Computed properties of LiAlSnPbO6 (R3)

This crystal was derived from NaAlPb2O6 (R3) by replacing 50% of the Pb by Sn in an ordered pattern, then replacing Na by Li.

How was it computed?
The geometry is from HSE06 (VASP, 520 eV cutoff) under symmetry constraints. Single-point runs followed with RPA@r2SCAN (VASP). Values from r2SCAN (VASP) follow a separate relaxation.

Computing times, on virtual CPUs of a shared Intel Xeon server
Method | k-points | One run
HSE06 (VASP) | 3×3×3 | 7.5 min on 6 CPUs
r2SCAN (VASP) | 6×6×6 | 5.6 min on 1 CPU
SCAN (VASP) | 6×6×6 | 6.3 min on 1 CPU
mBEEF (VASP) | 6×6×6 | 3.2 min on 2 CPUs
HSE12s (VASP) | 3×3×3 | 4.3 min on 6 CPUs
RPA@r2SCAN (VASP) | n/a | 71 min on 16 CPUs
One run is the wall time to compute the 10-atom cell from scratch, at fixed geometry with those k-points, plus any analysis of its bands, orbitals and charges, which differs between methods. Semilocal runs correct the energies, forces and stresses of HSE06 (VASP) for a coarse k-mesh, and a single run's time leaves them out. The RPA's time for a cell covers about twenty starts of its program, on the primitive cell and several k-meshes, which count as one run.

Spin-orbit coupling is left out of the properties listed below, though the crystal holds Pb. The RPA's numerical error is about 5 meV per atom in a crystal with a clear gap and 15 in one without, or at times three times that, so it doesn't resolve smaller differences. The HSE06 k-mesh is coarse, which can put its gap about 0.05 eV off.

What does the calculation predict?
Band gap (eV): HSE06 gives 2.80, r2SCAN gives 1.74
Formation energy (eV/atom): HSE06 gives −1.874, r2SCAN gives −2.050, RPA@r2SCAN gives −2.043
Volume per atom (Å³): HSE06 gives 11.07, r2SCAN gives 11.11
Harmonic-mean electron mass (m_e): r2SCAN gives 0.325

In HSE06 the gap is indirect; the conduction edge is mainly O p and Pb s.

What is known of its stability?
At 0 K, the machine-learned potential MACE-MPA-0 finds no imaginary vibration in a supercell of 80 atoms.

Where are the atoms?
The crystal is trigonal (R3). Its primitive cell in fractional coordinates:
a, b, c = 5.633, 5.633, 5.633 Å; α, β, γ = 54.68°, 54.68°, 54.68°
O 0.2142 0.5778 0.8436
O 0.5778 0.8436 0.2142
O 0.8436 0.2142 0.5778
O 0.3975 0.0992 0.6815
O 0.0992 0.6815 0.3975
O 0.6815 0.3975 0.0992
Li 0.0173 0.0173 0.0173
Al 0.4801 0.4801 0.4801
Sn 0.788 0.788 0.788
Pb 0.2779 0.2779 0.2779